Cd3Al2GaSb3Te3 (Cm)

Cd3Al2GaSb3Te3 was modelled from CdAlSbTe (R3m) by replacing 33.3% of the Al by Ga in an ordered pattern.

How was it computed?
Structure relaxed by HSE06 in our DFT code. Relaxed separately: r2SCAN (our DFT code) and the machine-learned potential PET-MAD-S 1.6.

Computing times, on virtual CPUs of a shared AMD EPYC server
Method | k-points | One run
HSE06 (our DFT code) | 4×4×3 | 1.7 min on 4 CPUs
HSE06 (VASP) | 2×2×2 | not given
r2SCAN (our DFT code) | 4×4×3 | 2.1 min on 1 CPU
rSCAN (VASP) | 4×4×3 | not given
MVS (VASP) | 4×4×3 | not given
r2SCANh (VASP) | 2×2×2 | not given
PET-MAD-S 1.6 | n/a | under 1 s on 1 CPU
One run is the wall time to compute the 12-atom cell from scratch, at fixed geometry with those k-points, plus any analysis of its bands, orbitals and charges, which differs between methods. Semilocal runs correct the energies, forces and stresses of HSE06 (VASP) for a coarse k-mesh, and a single run's time leaves them out.

Spin-orbit coupling is left out of the properties listed below, though the crystal holds Sb and Te.

Where are the atoms?
The crystal is monoclinic (Cm). Its primitive cell in fractional coordinates:
a, b, c = 7.72, 7.72, 7.863 Å; α, β, γ = 99.42°, 109.12°, 60°
Ga 0.5067 0 0.5199
Al 0.8377 0.3333 0.513
Al 0.171 0.6667 0.513
Cd 0.0019 0 0.0001
Cd 0.3332 0.3317 0.0001
Cd 0.6649 0.6683 0.0001
Sb 0.5414 0.6663 0.6242
Sb 0.8751 0 0.6242
Sb 0.2077 0.3337 0.6242
Te 0.0519 0.6668 0.1561
Te 0.3863 0 0.1587
Te 0.7186 0.3332 0.1561

What is known of its stability?
At 0 K, PBEsol in our DFT code finds no imaginary vibration at the zone centre.

What does the calculation predict?
Property | Method and value
Band gap (eV) | HSE06 gives 1.32, r2SCAN gives 1.04
Formation energy (eV/atom) | HSE06 gives −0.408, r2SCAN gives −0.385, PET-MAD-S 1.6 gives −0.395
Volume per atom (Å³) | HSE06 gives 31.96, r2SCAN gives 31.95, PET-MAD-S 1.6 gives 32.06
Bulk modulus (GPa) | PET-MAD-S 1.6 gives 43

In HSE06 the gap is direct in this ordered cell; the valence edge is mainly Sb p and Te p. MVS in the program VASP disagrees on the band gap, giving 2.03 eV. LDA in the program VASP disagrees on the band gap, giving 0.43 eV.